Computed properties of AgMnS2 (P63/mmc)

This crystal was derived from AgNiS2 (P63/mmc) by replacing Ni by Mn.

Method
VASP relaxed the cell in PBEsol, with PBE PAW potentials (S, Mn_pv, Ag), a 500 eV cutoff, Gaussian smearing of 0.1 eV. A copy was also relaxed with the machine-learned potential MACE-MPA-0 and r2SCAN (GPAW).

Computing times, on virtual CPUs of a shared Intel Xeon server
Method | k-points | One run
PBEsol (VASP) | 13×13×3 | not given
v2-sregTM (VASP) | 13×13×3 | not given
r2SCAN (GPAW) | 13×13×3 | 4.3 min on 8 CPUs
HSE06 (VASP) | 10×10×2 | not given
MACE-MPA-0 | n/a | under 1 s on 1 CPU
PBEsol+DMFT (w2dynamics) | 14×14×4 | not given
One run is the wall time to compute the 8-atom cell from scratch, at fixed geometry with those k-points, plus any analysis of its bands, orbitals and charges, which differs between methods. HSE06 (VASP) takes its exact exchange from every second k-point along each axis. DMFT's k-points and times are for primitive cells, which can have fewer atoms, and one run covers its bands and all the iterations of its loop.

The formation energy's elemental references include antiferromagnetic fcc Mn and the S8 molecule. Bulk AgMnS2 was computed with parallel spins. At its relaxed geometry under PBEsol, the lower of two antiparallel starts ends within 15 meV per magnetic atom, so the true order is left open.

Properties
Property | PBEsol | MACE-MPA-0 | r2SCAN
Formation energy (eV/atom) | −0.437 | −0.406 | n/a
Spin moment per atom (μB) | 0.52 | n/a | 1.00
Volume per atom (Å³) | 16.70 | 18.31 | n/a
Bulk modulus (GPa) | n/a | 42 | n/a

It has no band gap in PBEsol, and the states at the Fermi level are mainly Mn d. Dynamical mean-field theory (PBEsol+DMFT in w2dynamics; U = 6 eV and J = 0.76 eV on Mn d; a static U of 3 eV on S p) describes the paramagnet at 600 K. Such results depend on U and J, and some true Mott insulators stay metals. The paramagnet is a bad metal, in which d electrons of Mn scatter too strongly to form quasiparticles, so it has no mass enhancement. It has unscreened d moments of up to 2.1 μB.

Stability
At 0 K, MACE-MPA-0 finds it unstable, with imaginary vibration in a supercell of 32 atoms (down to 39i cm⁻¹).

Structure
The crystal is hexagonal (P63/mmc). Its primitive cell in JSON:
{"lattice_angstrom": [[1.6212, -2.808, 0.0], [1.6212, 2.808, 0.0], [0.0, 0.0, 14.6757]], "species": ["S", "S", "S", "S", "Mn", "Mn", "Ag", "Ag"], "fractional": [[0.3333, 0.6667, 0.0883], [0.6667, 0.3333, 0.9117], [0.6667, 0.3333, 0.5883], [0.3333, 0.6667, 0.4117], [0.0, 0.0, 0.0], [0.0, 0.0, 0.5], [0.3333, 0.6667, 0.25], [0.6667, 0.3333, 0.75]]}